Relaxed structures: PdTeSe

In PdTeSe, a fraction x of the Pd atoms was replaced by Pt. Every composition used one cell of 9 atoms with 3 of these sites, and the atoms and the lattice relaxed.

PdTeSe (P3m1), relaxed in WC (GPAW):
{"group": "P3m1", "cell": {"a": 3.902, "c": 4.879}, "sites": [["Pd", "1a", 0, 0, 0.9991], ["Se", "1b", "1/3", "2/3", 0.7417], ["Te", "1c", "2/3", "1/3", 0.2859]]}

PdTeSe (P3m1), relaxed in TM (VASP):
{"group": "P3m1", "cell": {"a": 3.897, "c": 4.951}, "sites": [["Pd", "1a", 0, 0, 0.0011], ["Se", "1c", "2/3", "1/3", 0.2544], ["Te", "1b", "1/3", "2/3", 0.7177]]}

PdTeSe (P3m1), relaxed in HSE06 (our DFT code):
{"group": "P3m1", "cell": {"a": 3.909, "c": 4.992}, "sites": [["Pd", "1a", 0, 0, 0.9991], ["Se", "1b", "1/3", "2/3", 0.7507], ["Te", "1c", "2/3", "1/3", 0.2771]]}

Pd2PtTe3Se3 (R3), relaxed in PBEsol (our DFT code):
{"group": "R3", "cell": {"a": 6.763, "c": 14.714}, "sites": [["Pd", "3a", 0, 0, 0.3346], ["Pd", "3a", 0, 0, 0.6669], ["Pt", "3a", 0, 0, 0.9999], ["Se", "9b", 0.0027, 0.6685, 0.7514], ["Te", "9b", 0.0012, 0.334, 0.9058]]}

Pd2PtTe3Se3 (R3), relaxed in WC (GPAW):
{"group": "R3", "cell": {"a": 6.767, "c": 14.697}, "sites": [["Pd", "3a", 0, 0, 0.3343], ["Pd", "3a", 0, 0, 0.6667], ["Pt", "3a", 0, 0, 0.9996], ["Se", "9b", 0.0027, 0.6685, 0.7521], ["Te", "9b", 0.0011, 0.3338, 0.9055]]}

Pd2PtTe3Se3 (R3), relaxed in TM (VASP):
{"group": "R3", "cell": {"a": 6.755, "c": 14.952}, "sites": [["Pd", "3a", 0, 0, 0.3344], ["Pd", "3a", 0, 0, 0.6667], ["Pt", "3a", 0, 0, 0.9996], ["Se", "9b", 0.0031, 0.6686, 0.7506], ["Te", "9b", 0.0012, 0.3337, 0.9069]]}

Pd2PtTe3Se3 (R3), relaxed in HSE06 (our DFT code):
{"group": "R3", "cell": {"a": 6.766, "c": 15.193}, "sites": [["Pd", "3a", 0, 0, 0.3343], ["Pd", "3a", 0, 0, 0.6667], ["Pt", "3a", 0, 0, 0.9996], ["Se", "9b", 0.0032, 0.6685, 0.7484], ["Te", "9b", 0.0012, 0.3337, 0.9091]]}

Pd2PtTe3Se3 (R3), relaxed in rev-vdW-DF2 (CP2K):
{"group": "R3", "cell": {"a": 6.85, "c": 15.321}, "sites": [["Pd", "3a", 0, 0, 0.3352], ["Pd", "3a", 0, 0, 0.6675], ["Pt", "3a", 0, 0, 0.0004], ["Se", "9b", 0.0036, 0.6685, 0.7504], ["Te", "9b", 0.0011, 0.3336, 0.9063]]}

PdPt2Te3Se3 (R3), relaxed in PBEsol (our DFT code):
{"group": "R3", "cell": {"a": 6.77, "c": 14.782}, "sites": [["Pd", "3a", 0, 0, 0.6676], ["Pt", "3a", 0, 0, 0.3337], ["Pt", "3a", 0, 0, 0.9997], ["Se", "9b", 0.0011, 0.669, 0.0841], ["Te", "9b", 0.0003, 0.3341, 0.9066]]}

PtTeSe (P3m1), relaxed in WC (GPAW) (doubtful: it relaxed to a cell whose proportions differ from the given one's by over 8%):
{"group": "P3m1", "cell": {"a": 3.914, "c": 4.943}, "sites": [["Pt", "1a", 0, 0, 0.9997], ["Se", "1c", "2/3", "1/3", 0.2523], ["Te", "1b", "1/3", "2/3", 0.7212]]}

PtTeSe (P3m1), relaxed in TM (VASP):
{"group": "P3m1", "cell": {"a": 3.901, "c": 5.064}, "sites": [["Pt", "1a", 0, 0, 0.0002], ["Se", "1b", "1/3", "2/3", 0.7538], ["Te", "1c", "2/3", "1/3", 0.2728]]}

PtTeSe (P3m1), relaxed in HSE06 (our DFT code):
{"group": "P3m1", "cell": {"a": 3.888, "c": 5.36}, "sites": [["Pt", "1a", 0, 0, 0.0007], ["Se", "1b", "1/3", "2/3", 0.7673], ["Te", "1c", "2/3", "1/3", 0.2588]]}
